Relaxed structures: Fe5B2Si

The amount of Mn in Fe5B2Si was varied, by putting it in place of one Fe atom (4-fold site) in cells of 32 and 16 atoms. In each cell the atoms and the lattice relaxed.

Fe5B2Si (I4/mcm), spin-polarized, relaxed in LDA (VASP):
{"group": "I4/mcm", "cell": {"a": 5.412, "c": 9.888}, "sites": [["B", "8h", 0.1241, 0.3759, 0], ["Fe", "4c", 0, 0, 0], ["Fe", "16l", 0.1646, 0.3354, 0.3633], ["Si", "4a", 0, 0, 0.25]]}

Mn substituting for Fe (4-fold site) in Fe5B2Si (I4/mcm), 5% Mn, spin-polarized, relaxed in LDA (VASP):
{"group": "C2/m", "cell": {"a": 7.657, "b": 9.875, "c": 7.658, "beta": 90.01}, "sites": [["B", "4i", 0.1258, 0, 0.7507], ["B", "4i", 0.1259, 0.5, 0.252], ["B", "4i", 0.2479, 0, 0.1258], ["B", "4i", 0.2494, 0.5, 0.6258], ["Fe", "2a", 0, 0, 0], ["Fe", "2c", 0, 0, 0.5], ["Fe", "2d", 0, 0.5, 0.5], ["Fe", "8j", 0.0854, 0.1371, 0.2508], ["Fe", "8j", 0.0857, 0.364, 0.7518], ["Fe", "8j", 0.2481, 0.364, 0.0858], ["Fe", "8j", 0.2493, 0.137, 0.5852], ["Mn", "2b", 0, 0.5, 0], ["Si", "4g", 0, 0.2483, 0], ["Si", "4h", 0, 0.2513, 0.5]]}

Mn substituting for Fe (4-fold site) in Fe5B2Si (I4/mcm), 10% Mn, spin-polarized, relaxed in LDA (VASP):
{"group": "I4/m", "cell": {"a": 5.419, "c": 9.828}, "sites": [["B", "8h", 0.1222, 0.3722, 0], ["Fe", "2a", 0, 0, 0], ["Fe", "16i", 0.1602, 0.3334, 0.3635], ["Mn", "2b", 0, 0, 0.5], ["Si", "4e", 0, 0, 0.2464]]}
